Relaxed structures: InCr3O4Cl4

Biaxial strain was applied to a sheet of InCr3O4Cl4 in its plane. Positive strain is tensile. Only the atoms relaxed in the strained cells.

A sheet of InCr3O4Cl4, spin-polarized, relaxed in PBEsol (VASP):
12
Lattice="5.0715 -0.0155 0 -0.8277 5.0036 0 0 0 18.2287" pbc="T T F"
Cl 3.634 1.207 6.519
Cl 0.61 3.781 6.519
Cr 2.536 -0.008 8.157
Cr -0.414 2.502 8.157
O 1.123 1.32 8.593
O 3.121 3.668 8.593
O 3.57 1.262 9.382
O 0.674 3.726 9.382
Cr 2.122 2.494 9.81
In 0 0 10.118
Cl 1.169 1.374 11.713
Cl 3.075 3.614 11.713

A sheet of InCr3O4Cl4, -1.5% biaxial strain in its plane, spin-polarized, relaxed in PBEsol (VASP):
12
Lattice="4.9955 -0.015 0 -0.815 4.9286 0 0 0 18.2287" pbc="T T F"
Cl 3.579 1.19 6.485
Cl 0.601 3.723 6.485
Cr 2.498 -0.007 8.137
Cr -0.408 2.464 8.137
O 1.108 1.302 8.585
O 3.072 3.611 8.585
O 3.522 1.238 9.378
O 0.658 3.675 9.378
Cr 2.09 2.457 9.825
In 0 0 10.152
Cl 1.151 1.353 11.754
Cl 3.029 3.56 11.754

A sheet of InCr3O4Cl4, -0.75% biaxial strain in its plane, spin-polarized, relaxed in PBEsol (VASP):
12
Lattice="5.0335 -0.0151 0 -0.8212 4.9661 0 0 0 18.2287" pbc="T T F"
Cl 3.607 1.199 6.503
Cl 0.606 3.752 6.503
Cr 2.517 -0.008 8.147
Cr -0.411 2.483 8.147
O 1.116 1.311 8.589
O 3.097 3.64 8.589
O 3.546 1.25 9.38
O 0.666 3.701 9.38
Cr 2.106 2.476 9.817
In 0 0 10.135
Cl 1.16 1.364 11.733
Cl 3.052 3.587 11.733

A sheet of InCr3O4Cl4, +0.75% biaxial strain in its plane, spin-polarized, relaxed in PBEsol (VASP):
12
Lattice="5.1096 -0.0153 0 -0.8336 5.0412 0 0 0 18.2287" pbc="T T F"
Cl 3.663 1.216 6.536
Cl 0.613 3.81 6.536
Cr 2.555 -0.008 8.167
Cr -0.417 2.521 8.167
O 1.131 1.33 8.597
O 3.145 3.696 8.597
O 3.594 1.274 9.384
O 0.682 3.752 9.384
Cr 2.138 2.513 9.803
In 0 0 10.102
Cl 1.178 1.384 11.693
Cl 3.098 3.641 11.693

A sheet of InCr3O4Cl4, +1.5% biaxial strain in its plane, spin-polarized, relaxed in PBEsol (VASP):
12
Lattice="5.1476 -0.0154 0 -0.8398 5.0787 0 0 0 18.2287" pbc="T T F"
Cl 3.69 1.224 6.552
Cl 0.617 3.839 6.552
Cr 2.574 -0.008 8.177
Cr -0.42 2.539 8.177
O 1.14 1.339 8.6
O 3.168 3.724 8.6
O 3.619 1.285 9.386
O 0.689 3.778 9.386
Cr 2.154 2.532 9.795
In 0 0 10.087
Cl 1.187 1.395 11.673
Cl 3.121 3.669 11.673
